Relaxed structures: TiNiGe

Films of TiNiGe with (100) faces were cut to different thicknesses. Each has the bulk's composition, and bare surfaces. Indices refer to the conventional cell of the ordered crystal (Pnma). The in-plane lattice was held at the bulk's, and all atoms relaxed.

TiNiGe (Pnma), relaxed in LDA (Quantum ESPRESSO):
{"group": "Pnma", "cell": {"a": 6.118, "b": 3.67, "c": 7.004}, "sites": [["Ge", "4c", 0.2435, 0.75, 0.6211], ["Ni", "4c", 0.1384, 0.25, 0.4407], ["Ti", "4c", 0.0258, 0.25, 0.8126]]}

The (100) surface of TiNiGe (Pnma), 6.1 Å film, relaxed in LDA (Quantum ESPRESSO):
12
Lattice="3.6695 0 0 0 7.0032 0 0 0 18.8095" pbc="T T F"
Ti 0.917 5.6 6.765
Ge 2.752 4.266 7.58
Ge 0.917 0.789 7.792
Ni 0.917 3.038 7.937
Ni 2.752 6.568 8.572
Ti 2.752 2.067 9.265
Ti 0.917 4.936 9.545
Ni 0.917 0.436 10.237
Ni 2.752 3.965 10.872
Ge 2.752 6.215 11.018
Ge 0.917 2.737 11.229
Ti 2.752 1.404 12.044

The (100) surface of TiNiGe (Pnma), 9.2 Å film, relaxed in LDA (Quantum ESPRESSO):
18
Lattice="3.6695 0 0 0 7.0032 0 0 0 21.8714" pbc="T T F"
Ti 0.917 5.624 6.793
Ge 2.752 4.304 7.629
Ge 0.917 0.828 7.787
Ni 0.917 3.076 7.994
Ni 2.752 6.58 8.583
Ti 2.752 2.085 9.235
Ti 0.917 4.963 9.547
Ni 0.917 0.441 10.264
Ge 0.917 2.73 10.924
Ge 2.752 6.232 10.948
Ni 2.752 3.943 11.607
Ti 2.752 1.461 12.325
Ti 0.917 5.586 12.637
Ni 0.917 3.079 13.288
Ni 2.752 6.578 13.878
Ge 2.752 4.329 14.084
Ge 0.917 0.802 14.242
Ti 2.752 2.122 15.078

The (100) surface of TiNiGe (Pnma), 12.2 Å film, relaxed in LDA (Quantum ESPRESSO):
24
Lattice="3.6695 0 0 0 7.0032 0 0 0 24.9333" pbc="T T F"
Ti 0.917 5.62 6.791
Ge 2.752 4.295 7.619
Ge 0.917 0.815 7.807
Ni 0.917 3.063 7.937
Ni 2.752 6.559 8.577
Ti 2.752 2.085 9.243
Ti 0.917 4.896 9.542
Ni 0.917 0.407 10.249
Ge 2.752 6.165 10.928
Ge 0.917 2.684 10.97
Ni 2.752 3.923 11.603
Ti 2.752 1.329 12.293
Ti 0.917 5.674 12.64
Ni 0.917 3.08 13.33
Ge 0.917 0.838 14.005
Ge 2.752 4.319 13.963
Ni 2.752 6.596 14.684
Ti 2.752 2.108 15.391
Ti 0.917 4.918 15.69
Ni 0.917 0.444 16.356
Ni 2.752 3.94 16.996
Ge 2.752 6.188 17.126
Ge 0.917 2.708 17.314
Ti 2.752 1.383 18.142
